Crystal record: SrEu (Cmmm)

The starting structure is that of Eu (Im-3m), with half of the Eu replaced by Sr in one ordered arrangement.

How was it computed?
Our DFT code relaxed the cell in PBEsol, with our DFT code's soft PAW datasets, plane waves to 420 eV, Gaussian smearing of 0.1 eV. That geometry also served for PBE+D3(BJ)+U (VASP; U = 6 eV on Eu f) and r2SCAN (our DFT code).

Computing times, on virtual CPUs of a shared Intel Xeon (Granite Rapids) server
Method | k-points | One run
PBEsol (our DFT code) | 10×10×3 | 2.2 min on 1 CPU
PBE+D3(BJ)+U (VASP) | 10×10×3 | not given
r2SCAN (our DFT code) | 10×10×3 | 2.6 min on 2 CPUs
One run is the wall time to compute the 4-atom cell from scratch, at fixed geometry with those k-points, plus any analysis of its bands, orbitals and charges, which differs between methods.

The density of states is a broadened average over interpolated bands, and can be 20% or more from the value at the Fermi level itself. PBEsol: Without U the 4f levels lie too near the Fermi level. PBE+D3(BJ)+U: An open 4f shell can settle in one of several states. r2SCAN: Without U the 4f levels lie too near the Fermi level. Bulk SrEu was computed with one antiparallel order, which can lower its symmetry. At its relaxed geometry under PBEsol, the parallel order ends about 30 meV per magnetic atom higher, and no other order was tried. The k-mesh alone can make changes of about 3% in the density of states, so its trend here is hardly resolved.

What does the calculation predict?
Property | Method and value
Formation energy (eV/atom) | PBEsol gives 0.031
Volume per atom (Å³) | PBEsol gives 44.95
Bulk modulus (GPa) | PBEsol gives 14
Density of states within 0.4 eV of E_F (states/eV per atom) | PBEsol gives 2.19, PBE+D3(BJ)+U gives 1.08, r2SCAN gives 1.48

It has no band gap in PBEsol. The machine-learned potential MACE-MPA-0 has no result, as it relaxes the parent to another structure.

What is known of its stability?
At 0 K, PBEsol finds no imaginary vibration at the zone centre. In PBEsol it is unstable against its elements.

Where are the atoms?
The crystal is orthorhombic (Cmmm). Its 4-atom cell in POSCAR format:
SrEu
1.0
-3.1796 0 2.2171
3.1796 0 2.2171
0 12.753 0
Sr Eu
2 2
Direct
0 0 0
0 0 0.5
0.5 0.5 0.25
0.5 0.5 0.75